K2NiP2O7 (P21212)

The starting structure is that of K2CuP2O7 (P21212), with Cu replaced by Ni.

Method
VASP relaxed the atoms and the lattice in PBE+U, with PBE PAW potentials (O, P, K_sv, Ni_pv), a 520 eV cutoff, Gaussian smearing of 0.05 eV, U = 6.2 eV on Ni d and 3×3×4 k-points along the computed cell's own vectors. r2SCAN was run once at that geometry, with no U, from the same starting spins. The spins are collinear and spin–orbit coupling is left out, so no moment has an orbital part. An atom's moment is the part within a sphere round it, so the atoms' moments needn't add up to the cell's. In a test, such moments on V to Ni lay typically 0.2 to 0.4 μB from measured ordered moments. In a test, a search of spin orders like the one below ended with antiparallel spins for three in four known antiferromagnets, and with parallel ones for seven in eight ferromagnets.

Computing times, on virtual CPUs of a shared Intel Xeon server
Method | k-points | Work | Runs | Total CPU time
PBE+U (VASP) | 3×3×4 | 1 cell of 24 atoms, relaxed | 7 | 2.4 h
r2SCAN (VASP) | 3×3×4 | 1 cell of 24 atoms, fixed geometry | 1 | 59 min
A total includes any relaxation, mostly from another method's geometry, and further runs for band edges, spin states, other properties or references, whose cells and meshes can differ.

The PBE+U formation energy is against the pure elements, each relaxed by the same method but with no U on Ni. It includes the fitted corrections of Wang et al. (2021) that the Materials Project uses: −0.687 eV for each O and −2.541 eV for each Ni. In a test on known compounds, such values lay typically 0.05 eV per atom from measured enthalpies, and over 0.18 in one case of ten. It doesn't show whether the crystal is stable against other compounds.

Structure
The crystal is orthorhombic (P21212). Its 24-atom cell in POSCAR format:
K2NiP2O7
1.0
7.9052 0 0
0 8.1999 0
0 0 5.6565
O P K Ni
14 4 4 2
Direct
0 0.5 0.6372
0.5 0 0.3628
0.695 0.4273 0.6695
0.195 0.0727 0.3305
0.305 0.5727 0.6695
0.805 0.9273 0.3305
0.417 0.2917 0.3458
0.917 0.2083 0.6542
0.583 0.7083 0.3458
0.083 0.7917 0.6542
0.1513 0.6262 0.2742
0.6513 0.8738 0.7258
0.8487 0.3738 0.2742
0.3487 0.1262 0.7258
0.1424 0.6298 0.5407
0.6424 0.8702 0.4593
0.8576 0.3702 0.5407
0.3576 0.1298 0.4593
0.839 0.6688 0.0108
0.339 0.8312 0.9892
0.161 0.3312 0.0108
0.661 0.1688 0.9892
0.5 0.5 0.475
0 0 0.525

Spin moments in μB, in the same order of atoms:
PBE+U: 0.00 0.00 0.02 −0.02 0.02 −0.02 0.02 −0.02 0.02 −0.02 0.00 0.00 0.00 0.00 0.00 0.00 0.00 0.00 0.00 0.00 0.00 0.00 1.81 −1.81
r2SCAN: 0.00 0.00 0.04 −0.04 0.04 −0.04 0.03 −0.03 0.03 −0.03 0.00 0.00 0.00 0.00 0.00 0.00 0.00 0.00 0.00 0.00 0.00 0.00 1.70 −1.70

Results
Net spin moment of the 24-atom cell: PBE+U gives 0.00 μB, r2SCAN gives 0.00 μB
Formation energy: PBE+U gives −2.492 eV/atom
Volume: PBE+U gives 15.28 Å³ per atom

In PBE+U the state given has antiparallel spins that cancel, and a gap at the computed k-points. Its spins started with sizes of 3 μB on Ni. The crystal was first relaxed from a start with parallel spins, and one other pattern of signs was then tried at that geometry. That lay 2 meV per atom of Ni below the first state, so it was relaxed in its turn and is the one given. The first had parallel spins, with a net moment of 4.00 μB for this cell. So small a difference leaves the true order open. The relaxation kept the symmetry of the atoms and their starting spins. Any distortions of under 0.02 Å were then averaged out.